Relaxed structures: TiCoNiSi6

One point defect at a time was put into TiCoNiSi6: Ti vacancy; Ti-on-Ni antisite. The perfect cell has 36 atoms. Its lattice was held, and the atoms relaxed.

A neutral Ti vacancy in TiCoNiSi6 (P3m1), 36-atom cell, relaxed in PBE (VASP):
{"group": "P3m1", "cell": {"a": 7.382, "c": 10.857}, "sites": [["Co", "1a", 0, 0, 0.0176], ["Co", "3d", 0.0002, 0.5001, 0.0172], ["Ni", "1c", "2/3", "1/3", 0.3162], ["Ni", "3d", 0.1669, 0.3339, 0.316], ["Si", "1a", 0, 0, 0.2281], ["Si", "1a", 0, 0, 0.8084], ["Si", "1b", "1/3", "2/3", 0.4137], ["Si", "1b", "1/3", "2/3", 0.9277], ["Si", "1c", "2/3", "1/3", 0.0956], ["Si", "1c", "2/3", "1/3", 0.5275], ["Si", "3d", 0.0071, 0.5035, 0.8059], ["Si", "3d", 0.1668, 0.3337, 0.0958], ["Si", "3d", 0.1713, 0.3426, 0.531], ["Si", "3d", 0.3306, 0.1653, 0.4129], ["Si", "3d", 0.3352, 0.1676, 0.9254], ["Si", "3d", 0.5002, 0.0003, 0.2284], ["Ti", "3d", 0.3338, 0.1669, 0.6669]]}

A neutral Ti-on-Ni antisite in TiCoNiSi6 (P3m1), 36-atom cell, relaxed in PBE (VASP):
36
Lattice="7.3822 0 0 -3.6911 6.3932 0 0 0 10.8571" pbc="T T T"
Co 1.916 3.267 0.05
Co 5.498 3.207 0.141
Co 0.018 0.004 0.195
Co -0.026 6.373 0.217
Si 0.034 2.176 0.938
Si 3.671 2.095 0.97
Si 1.853 5.39 1.018
Si -1.863 5.299 1.078
Si 1.96 3.285 2.237
Si 5.377 3.094 2.405
Si -0.043 6.344 2.494
Si 3.698 6.369 2.519
Ni 3.485 2.068 3.432
Ti 0.097 2.348 3.42
Ni -1.808 5.143 3.485
Ni 1.775 5.237 3.458
Si 5.506 1.086 4.41
Si 3.655 4.213 4.481
Si 1.784 0.954 4.604
Si 0.01 4.357 4.794
Si 3.667 2.098 5.749
Si -1.904 5.303 5.816
Si 1.9 5.405 5.782
Si -0.017 2.15 5.855
Ti 3.684 4.26 7.249
Ti 1.851 1.051 7.305
Ti 5.511 1.09 7.288
Ti 0.004 4.335 7.341
Si 1.853 3.215 8.723
Si -0.004 0.024 8.785
Si 3.686 0.025 8.823
Si -1.845 3.207 8.767
Si 3.716 4.302 9.975
Si 1.839 1.088 10.073
Si 5.537 1.068 10.084
Si -0.006 4.263 10.071
